Relaxed structures: SiGe7

Biaxial strain was applied to SiGe7 in the (100) plane. Positive strain is tensile. Indices refer to the conventional cell of the ordered crystal (Pmm2). On the cubic axes of the simpler crystal in which Ge and Si aren't told apart, (100) is of the type {110}. The atoms and the rest of the lattice relaxed, so that the only stress is the imposed one.

SiGe7 (Pmm2), -1% biaxial strain in the (100) plane, relaxed in PBE (GPAW):
{"group": "Pmm2", "cell": {"a": 4.072, "b": 8.039, "c": 5.648}, "sites": [["Ge", "1a", 0, 0, 0.9899], ["Ge", "1b", 0, 0.5, 0.0021], ["Ge", "1d", 0.5, 0.5, 0.7512], ["Ge", "2g", 0, 0.2474, 0.2509], ["Ge", "2h", 0.5, 0.2456, 0.5023], ["Si", "1c", 0.5, 0, 0.7504]]}

SiGe7 (Pmm2), +1% biaxial strain in the (100) plane, relaxed in PBE (GPAW):
{"group": "Pmm2", "cell": {"a": 4.039, "b": 8.202, "c": 5.763}, "sites": [["Ge", "1a", 0, 0, 0.9921], ["Ge", "1b", 0, 0.5, 0.0042], ["Ge", "1d", 0.5, 0.5, 0.7492], ["Ge", "2g", 0, 0.2475, 0.2488], ["Ge", "2h", 0.5, 0.2455, 0.5043], ["Si", "1c", 0.5, 0, 0.7484]]}

SiGe7 (Pmm2), +2% biaxial strain in the (100) plane, relaxed in PBE (GPAW):
{"group": "Pmm2", "cell": {"a": 4.019, "b": 8.283, "c": 5.82}, "sites": [["Ge", "1a", 0, 0, 0.9929], ["Ge", "1b", 0, 0.5, 0.0055], ["Ge", "1d", 0.5, 0.5, 0.7479], ["Ge", "2g", 0, 0.2475, 0.2477], ["Ge", "2h", 0.5, 0.2454, 0.5054], ["Si", "1c", 0.5, 0, 0.7475]]}

SiGe7 (Pmm2), +2% biaxial strain in the (100) plane, relaxed in r2SCAN (VASP):
{"group": "Pmm2", "cell": {"a": 3.967, "b": 8.154, "c": 5.744}, "sites": [["Ge", "1a", 0, 0, 0.9935], ["Ge", "1b", 0, 0.5, 0.004], ["Ge", "1d", 0.5, 0.5, 0.7488], ["Ge", "2g", 0, 0.2479, 0.2484], ["Ge", "2h", 0.5, 0.2459, 0.5043], ["Si", "1c", 0.5, 0, 0.7483]]}

SiGe7 (Pmm2), +2% biaxial strain in the (100) plane, other dimensions held, relaxed in PBE (GPAW):
{"group": "Pmm2", "cell": {"a": 4.059, "b": 8.283, "c": 5.82}, "sites": [["Ge", "1a", 0, 0, 0.9923], ["Ge", "1b", 0, 0.5, 0.0048], ["Ge", "1d", 0.5, 0.5, 0.7487], ["Ge", "2g", 0, 0.2475, 0.2483], ["Ge", "2h", 0.5, 0.2454, 0.5048], ["Si", "1c", 0.5, 0, 0.7479]]}
